Relaxed structures: HgSe

In HgSe, a fraction x of the Hg atoms was replaced by Cd. Every composition used one cell of 8 atoms with 4 of these sites, and the atoms and the lattice relaxed.

CdHg3Se4 (P-43m), relaxed in PBE (VASP):
{"group": "P-43m", "cell": {"a": 6.254}, "sites": [["Cd", "1a", 0, 0, 0], ["Hg", "3c", 0, 0.5, 0.5], ["Se", "4e", 0.2485, 0.2485, 0.7515]]}

CdHg3Se4 (P-43m), relaxed in WC (SIESTA):
{"group": "P-43m", "cell": {"a": 6.155}, "sites": [["Cd", "1a", 0, 0, 0], ["Hg", "3c", 0, 0.5, 0.5], ["Se", "4e", 0.249, 0.249, 0.751]]}

CdHgSe2 (P-4m2), relaxed in PBE (VASP):
{"group": "P-4m2", "cell": {"a": 4.413, "c": 6.231}, "sites": [["Cd", "1a", 0, 0, 0], ["Hg", "1c", 0.5, 0.5, 0.5], ["Se", "2g", 0, 0.5, 0.2467]]}

CdHgSe2 (P-4m2), relaxed in WC (SIESTA):
{"group": "P-4m2", "cell": {"a": 4.359, "c": 6.079}, "sites": [["Cd", "1a", 0, 0, 0], ["Hg", "1c", 0.5, 0.5, 0.5], ["Se", "2g", 0, 0.5, 0.2473]]}

Cd3HgSe4 (P-43m), relaxed in PBE (VASP):
{"group": "P-43m", "cell": {"a": 6.219}, "sites": [["Cd", "3c", 0, 0.5, 0.5], ["Hg", "1a", 0, 0, 0], ["Se", "4e", 0.2518, 0.2518, 0.7482]]}

Cd3HgSe4 (P-43m), relaxed in WC (SIESTA):
{"group": "P-43m", "cell": {"a": 6.117}, "sites": [["Cd", "3c", 0, 0.5, 0.5], ["Hg", "1a", 0, 0, 0], ["Se", "4e", 0.2516, 0.2516, 0.7484]]}
